MgPt4ZnSb (P4/mmm)

This crystal was built from MgPt4PdSb (P4/mmm) by replacing Pd by Zn.

Method
We optimised the atoms and lattice with plane-wave r2SCAN, keeping the symmetry. For comparison we relaxed it with PBEsol and the machine-learned potential PET-OMat-S.

Computing times, on virtual CPUs of a shared AMD EPYC server
Method | k-points | One run
r2SCAN | 9×9×5 | 40 s on 1 CPU
PBEsol | 9×9×5 | 23 s on 1 CPU
HSE12+SOC | 7×7×4 | 88 s on 12 CPUs
PET-OMat-S | n/a | under 1 s on 1 CPU
One run is the wall time to compute the 7-atom cell from scratch, at fixed geometry with those k-points, plus any analysis of its bands, orbitals and charges, which differs between methods.

The resistivity is only the part that phonons cause in a perfect, ordered crystal, by the Boltzmann equation with harmonic phonons and no thermal expansion. In tests, half of 74 compounds measured 1.1 to 2 times r2SCAN's value, or 1.2 to 2.1 times PBEsol's, in part from their defects. A quarter measured more, carbides often several times as much, and a few about a third less than was computed. Spin-orbit coupling is left out, and can matter with Pt: in tests with Ta, W, Re, Ir and Pt, leaving it out put the resistivity 4 to 36% low. The mean over directions is the inverse of the mean conductivity, and is near a polycrystal's value. The density of states is a broadened average over interpolated bands, and can be 20% or more from the value at the Fermi level itself.

Structure
Tetragonal, P4/mmm (No. 123), with a = 4.004 Å, c = 7.325 Å
Mg 1a (0, 0, 0)
Zn 1c (1/2, 1/2, 0)
Sb 1d (1/2, 1/2, 1/2)
Pt 4i (0, 1/2, 0.249)

Stability
At 0 K, r2SCAN finds no imaginary vibration in a supercell of 126 atoms.

Properties
Formation energy (eV/atom): r2SCAN gives −0.573, PBEsol gives −0.505, PET-OMat-S gives −0.520
Volume per atom (Å³): r2SCAN gives 16.77, PBEsol gives 16.55, PET-OMat-S gives 17.24
Resistivity from phonons at 300 K (mean over directions), in μΩ cm: r2SCAN gives 5.65, PBEsol gives 5.88
Bulk modulus (GPa): PBEsol gives 168, PET-OMat-S gives 144
Density of states at E_F (states/eV per atom): r2SCAN gives 0.27, PBEsol gives 0.29

It has no band gap in r2SCAN. It has none in HSE12+SOC either.